Relaxed structures: CsK4CuO2Se

In CsK4CuO2Se, one Cu atom in 4 was replaced by Zn or Cd. All runs used one cell of 36 atoms, in which the atoms and the lattice relaxed.

CsK4CuO2Se (P4/mmm), relaxed in r2SCAN+D4:
{"group": "P4/mmm", "cell": {"a": 5.285, "c": 9.293}, "sites": [["Cs", "1a", 0, 0, 0], ["Cu", "1b", 0, 0, 0.5], ["K", "4i", 0, 0.5, 0.261], ["O", "2g", 0, 0, 0.3086], ["Se", "1c", 0.5, 0.5, 0]]}

Zn substituting for Cu in CsK4CuO2Se (P4/mmm), 1 in 4, spin-polarized, relaxed in r2SCAN:
{"group": "I4/mmm", "cell": {"a": 10.645, "c": 18.723}, "sites": [["Cs", "4d", 0, 0.5, 0.25], ["Cs", "4e", 0, 0, 0.2533], ["Cu", "2b", 0, 0, 0.5], ["Cu", "4c", 0, 0.5, 0], ["K", "16n", 0, 0.2502, 0.3839], ["K", "16n", 0, 0.2548, 0.123], ["O", "4e", 0, 0, 0.0942], ["O", "4e", 0, 0, 0.4048], ["O", "8g", 0, 0.5, 0.0956], ["Se", "8f", 0.25, 0.25, 0.25], ["Zn", "2a", 0, 0, 0]]}

Zn substituting for Cu in CsK4CuO2Se (P4/mmm), 1 in 4, spin-polarized, relaxed in PBEsol:
{"group": "I4/mmm", "cell": {"a": 10.568, "c": 18.549}, "sites": [["Cs", "4d", 0, 0.5, 0.25], ["Cs", "4e", 0, 0, 0.2537], ["Cu", "2b", 0, 0, 0.5], ["Cu", "4c", 0, 0.5, 0], ["K", "16n", 0, 0.2503, 0.3839], ["K", "16n", 0, 0.2548, 0.1232], ["O", "4e", 0, 0, 0.095], ["O", "4e", 0, 0, 0.4039], ["O", "8g", 0, 0.5, 0.0964], ["Se", "8f", 0.25, 0.25, 0.25], ["Zn", "2a", 0, 0, 0]]}

Zn substituting for Cu in CsK4CuO2Se (P4/mmm), 1 in 4, spin-polarized, relaxed in r2SCAN+D4:
{"group": "I4/mmm", "cell": {"a": 10.607, "c": 18.683}, "sites": [["Cs", "4d", 0, 0.5, 0.25], ["Cs", "4e", 0, 0, 0.2533], ["Cu", "2b", 0, 0, 0.5], ["Cu", "4c", 0, 0.5, 0], ["K", "16n", 0, 0.2502, 0.3838], ["K", "16n", 0, 0.2547, 0.123], ["O", "4e", 0, 0, 0.0943], ["O", "4e", 0, 0, 0.4046], ["O", "8g", 0, 0.5, 0.0957], ["Se", "8f", 0.25, 0.25, 0.25], ["Zn", "2a", 0, 0, 0]]}

Cd substituting for Cu in CsK4CuO2Se (P4/mmm), 1 in 4, spin-polarized, relaxed in r2SCAN:
{"group": "I4/mmm", "cell": {"a": 10.63, "c": 18.958}, "sites": [["Cd", "2a", 0, 0, 0], ["Cs", "4d", 0, 0.5, 0.25], ["Cs", "4e", 0, 0, 0.2564], ["Cu", "2b", 0, 0, 0.5], ["Cu", "4c", 0, 0.5, 0], ["K", "16n", 0, 0.2506, 0.3847], ["K", "16n", 0, 0.2545, 0.1266], ["O", "4e", 0, 0, 0.1057], ["O", "4e", 0, 0, 0.4061], ["O", "8g", 0, 0.5, 0.0947], ["Se", "8f", 0.25, 0.25, 0.25]]}

Cd substituting for Cu in CsK4CuO2Se (P4/mmm), 1 in 4, spin-polarized, relaxed in PBEsol:
{"group": "I4/mmm", "cell": {"a": 10.557, "c": 18.78}, "sites": [["Cd", "2a", 0, 0, 0], ["Cs", "4d", 0, 0.5, 0.25], ["Cs", "4e", 0, 0, 0.2566], ["Cu", "2b", 0, 0, 0.5], ["Cu", "4c", 0, 0.5, 0], ["K", "16n", 0, 0.2507, 0.3847], ["K", "16n", 0, 0.2547, 0.1269], ["O", "4e", 0, 0, 0.1061], ["O", "4e", 0, 0, 0.4053], ["O", "8g", 0, 0.5, 0.0955], ["Se", "8f", 0.25, 0.25, 0.25]]}

Cd substituting for Cu in CsK4CuO2Se (P4/mmm), 1 in 4, spin-polarized, relaxed in r2SCAN+D4:
{"group": "I4/mmm", "cell": {"a": 10.592, "c": 18.917}, "sites": [["Cd", "2a", 0, 0, 0], ["Cs", "4d", 0, 0.5, 0.25], ["Cs", "4e", 0, 0, 0.2564], ["Cu", "2b", 0, 0, 0.5], ["Cu", "4c", 0, 0.5, 0], ["K", "16n", 0, 0.2506, 0.3845], ["K", "16n", 0, 0.2544, 0.1266], ["O", "4e", 0, 0, 0.1058], ["O", "4e", 0, 0, 0.406], ["O", "8g", 0, 0.5, 0.0948], ["Se", "8f", 0.25, 0.25, 0.25]]}
